Relaxed structures: FeAl

In FeAl, one Al atom in 16 was replaced by V, Mo or Pd. All runs used one cell of 32 atoms, in which the atoms and the lattice relaxed.

V substituting for Al in FeAl (Pm-3m), 1 in 16, spin-polarized, relaxed in PBEsol:
{"group": "Fm-3m", "cell": {"a": 11.366}, "sites": [["Al", "4b", 0, 0, 0.5], ["Al", "8c", 0.25, 0.25, 0.25], ["Al", "24d", 0, 0.25, 0.25], ["Al", "24e", 0, 0, 0.2494], ["Fe", "32f", 0.124, 0.124, 0.124], ["Fe", "32f", 0.1247, 0.1247, 0.3753], ["V", "4a", 0, 0, 0]]}

V substituting for Al in FeAl (Pm-3m), 1 in 16, spin-polarized, relaxed in r2SCAN (doubtful):
{"group": "Fm-3m", "cell": {"a": 11.517}, "sites": [["Al", "4b", 0, 0, 0.5], ["Al", "8c", 0.25, 0.25, 0.25], ["Al", "24d", 0, 0.25, 0.25], ["Al", "24e", 0, 0, 0.2389], ["Fe", "32f", 0.1222, 0.1222, 0.3778], ["Fe", "32f", 0.1257, 0.1257, 0.1257], ["V", "4a", 0, 0, 0]]}

Mo substituting for Al in FeAl (Pm-3m), 1 in 16, spin-polarized, relaxed in PBEsol:
{"group": "Fm-3m", "cell": {"a": 11.397}, "sites": [["Al", "4b", 0, 0, 0.5], ["Al", "8c", 0.25, 0.25, 0.25], ["Al", "24d", 0, 0.25, 0.25], ["Al", "24e", 0, 0, 0.2497], ["Fe", "32f", 0.1244, 0.1244, 0.3756], ["Fe", "32f", 0.1253, 0.1253, 0.1253], ["Mo", "4a", 0, 0, 0]]}

Mo substituting for Al in FeAl (Pm-3m), 1 in 16, spin-polarized, relaxed in r2SCAN (doubtful):
{"group": "Fm-3m", "cell": {"a": 11.51}, "sites": [["Al", "4b", 0, 0, 0.5], ["Al", "8c", 0.25, 0.25, 0.25], ["Al", "24d", 0, 0.25, 0.25], ["Al", "24e", 0, 0, 0.2461], ["Fe", "32f", 0.1219, 0.1219, 0.3781], ["Fe", "32f", 0.1258, 0.1258, 0.1258], ["Mo", "4a", 0, 0, 0]]}

Pd substituting for Al in FeAl (Pm-3m), 1 in 16, spin-polarized, relaxed in PBEsol:
{"group": "Fm-3m", "cell": {"a": 11.403}, "sites": [["Al", "4b", 0, 0, 0.5], ["Al", "8c", 0.25, 0.25, 0.25], ["Al", "24d", 0, 0.25, 0.25], ["Al", "24e", 0, 0, 0.2487], ["Fe", "32f", 0.1251, 0.1251, 0.3749], ["Fe", "32f", 0.1263, 0.1263, 0.1263], ["Pd", "4a", 0, 0, 0]]}
